Relaxed structures: AsP3

In AsP3, a fraction x of the As atoms was replaced by Sb. Every composition used one cell of 12 atoms with 3 of these sites, and the atoms and the lattice relaxed.

AsP3 (P1), relaxed in rVV10 (our DFT code) (doubtful):
12
Lattice="1.9663 -3.5095 -4.0573 -4.083 3.4735 -3.9705 6.0712 3.51 -0.0464" pbc="T T T"
P 0.918 1.714 -8.008
As 3.963 3.472 -7.878
P -0.101 -0.017 -5.152
P 3.027 1.739 -5.146
P -0.094 3.48 -5.138
P 3.035 5.237 -5.133
P -1.056 1.726 -3.964
P 5.008 1.739 -4.024
As 1.982 -0.014 -3.847
As 1.989 3.484 -3.834
P 3.996 3.504 -1.154
P 1.054 1.751 -1.102

AsP3 (P1), relaxed in optB88-vdW (CP2K) (doubtful: it relaxed to a cell whose proportions differ from the given one's by over 8%):
12
Lattice="2.0158 -3.5596 -3.6637 -4.1611 3.552 -3.5984 6.1783 3.5569 -0.0612" pbc="T T T"
P 0.945 1.77 -7.214
As 4.045 3.548 -7.088
P -0.105 -0.002 -4.723
P 3.092 1.773 -4.703
P -0.105 3.554 -4.722
P 3.092 5.329 -4.701
P -1.072 1.774 -3.552
P 5.106 1.775 -3.615
As 2.028 -0.005 -3.427
As 2.029 3.551 -3.425
P 4.057 3.558 -1.122
P 1.075 1.777 -1.04

SbAs2P9 (P1), relaxed in r2SCAN+D3(BJ) (our DFT code):
12
Lattice="1.9875 -3.4974 -3.8714 -4.044 3.4194 -3.705 6.0703 3.4912 -0.066" pbc="T T T"
P 0.993 1.653 -7.577
Sb 4.041 3.349 -7.183
P 3.115 5.099 -5.109
P -0.061 3.452 -4.982
P -0.006 -0.073 -4.867
P 3.026 1.681 -4.822
P -1.033 1.68 -3.884
P 5.011 1.733 -3.771
As 2.028 3.485 -3.72
As 2.021 -0.01 -3.5
P 3.955 3.516 -1.058
P 1.042 1.802 -0.952

SbAs2P9 (P1), relaxed in optB88-vdW (CP2K):
12
Lattice="2.0243 -3.5884 -3.9029 -4.1801 3.5604 -3.8107 6.2162 3.5842 -0.0518" pbc="T T T"
P 0.951 1.777 -7.726
Sb 4.062 3.546 -7.413
P -0.062 -0.035 -4.965
P -0.1 3.566 -5.033
P 3.165 5.29 -4.993
P 3.081 1.765 -4.918
P -1.046 1.751 -3.85
P 5.108 1.785 -3.85
As 2.034 3.56 -3.697
As 2.055 -0.004 -3.618
P 4.008 3.606 -1.163
P 1.101 1.867 -1.069

Sb2AsP9 (P1), relaxed in optB88-vdW (CP2K):
12
Lattice="2.0415 -3.6391 -3.9551 -4.2462 3.6175 -3.8868 6.2976 3.6366 -0.0387" pbc="T T T"
Sb 4.101 3.625 -7.486
P -0.083 -0.026 -5.095
P -0.192 3.643 -5.116
P 3.166 1.739 -5.021
P 3.225 5.447 -5.038
P 5.154 -1.799 -3.969
P 5.193 1.789 -3.962
P -1.07 1.799 -3.947
As 2.07 -0.014 -3.738
Sb 2.03 3.612 -3.609
P 4.096 3.633 -1.159
P 1.094 1.873 -1.056

SbP3 (P1), relaxed in rVV10 (our DFT code) (doubtful):
12
Lattice="2.0585 -3.6851 -3.9253 -4.316 3.6779 -3.8923 6.3759 3.6826 -0.0222" pbc="T T T"
Sb 4.112 3.672 -7.467
P -0.185 0 -5.114
P -0.185 3.682 -5.111
P 3.224 1.835 -4.974
P 3.225 5.517 -4.97
P -1.12 1.838 -3.961
P 5.255 1.839 -3.987
Sb 2.052 -0.007 -3.549
Sb 2.053 3.675 -3.546
P 4.132 3.686 -1.215
P 1.165 1.839 -1.052
P 3.196 1.842 -0.065

SbP3 (P1), relaxed in r2SCAN+D3(BJ) (our DFT code):
12
Lattice="2.0323 -3.5506 -4.0183 -4.2992 3.5537 -4.0138 6.329 3.5498 -0.0063" pbc="T T T"
Sb 4.13 3.552 -7.417
P -0.33 0.002 -5.542
P -0.331 3.553 -5.543
P 3.156 1.775 -4.837
P 3.156 5.327 -4.838
P -1.042 1.778 -4.28
P 5.288 1.776 -4.285
Sb 2.099 0 -3.397
Sb 2.098 3.552 -3.398
P 3.967 3.551 -1.529
P 1.125 1.775 -0.818
P 3.257 1.776 -0.267

SbP3 (P1), relaxed in optB88-vdW (CP2K):
12
Lattice="2.0716 -3.6999 -3.9105 -4.3378 3.6927 -3.8747 6.4097 3.6965 -0.0248" pbc="T T T"
Sb 4.141 3.687 -7.449
P -0.187 -0.001 -5.089
P -0.186 3.695 -5.085
P 3.25 1.843 -4.969
P 3.251 5.539 -4.965
P 5.276 1.845 -3.954
P -1.134 1.845 -3.926
Sb 2.07 -0.006 -3.546
Sb 2.07 3.69 -3.543
P 4.152 3.699 -1.207
P 1.179 1.846 -1.062
P 3.204 1.848 -0.047
